Relaxed structures: BP

In BP, one B atom in 27 was replaced by Be, Si or Ga. All runs used one cell of 54 atoms, in which the atoms and the lattice relaxed.

Be substituting for B in BP (F-43m), 1 in 27, spin-polarized, relaxed in PBE:
{"group": "F-43m", "cell": {"a": 13.685}, "sites": [["B", "16e", 0.1666, 0.1666, 0.6666], ["B", "16e", 0.1667, 0.1667, 0.3333], ["B", "24f", 0, 0, 0.3333], ["B", "48h", 0.0006, 0.1673, 0.1673], ["Be", "4a", 0, 0, 0], ["P", "4d", 0.25, 0.25, 0.75], ["P", "16e", 0.0833, 0.0833, 0.4167], ["P", "16e", 0.0862, 0.0862, 0.0862], ["P", "24g", 0.083, 0.25, 0.25], ["P", "48h", 0.0832, 0.0832, 0.7502]]}

Si substituting for B in BP (F-43m), 1 in 27, relaxed in PBE:
{"group": "F-43m", "cell": {"a": 13.728}, "sites": [["B", "16e", 0.1665, 0.1665, 0.6665], ["B", "16e", 0.1667, 0.1667, 0.3333], ["B", "24f", 0, 0, 0.3336], ["B", "48h", 0.0006, 0.1684, 0.1684], ["P", "4c", 0.25, 0.25, 0.25], ["P", "16e", 0.0833, 0.0833, 0.5833], ["P", "16e", 0.0915, 0.0915, 0.9085], ["P", "24g", 0.0833, 0.25, 0.75], ["P", "48h", 0.0832, 0.0832, 0.2505], ["Si", "4a", 0, 0, 0]]}

Ga substituting for B in BP (F-43m), 1 in 27, relaxed in PBE:
{"group": "F-43m", "cell": {"a": 13.757}, "sites": [["B", "16e", 0.1666, 0.1666, 0.6666], ["B", "16e", 0.1666, 0.1666, 0.3334], ["B", "24f", 0, 0, 0.3335], ["B", "48h", 0.0003, 0.1686, 0.8314], ["Ga", "4a", 0, 0, 0], ["P", "4c", 0.25, 0.25, 0.25], ["P", "16e", 0.0833, 0.0833, 0.5833], ["P", "16e", 0.0924, 0.0924, 0.9076], ["P", "24g", 0.0827, 0.25, 0.75], ["P", "48h", 0.0832, 0.0832, 0.2501]]}
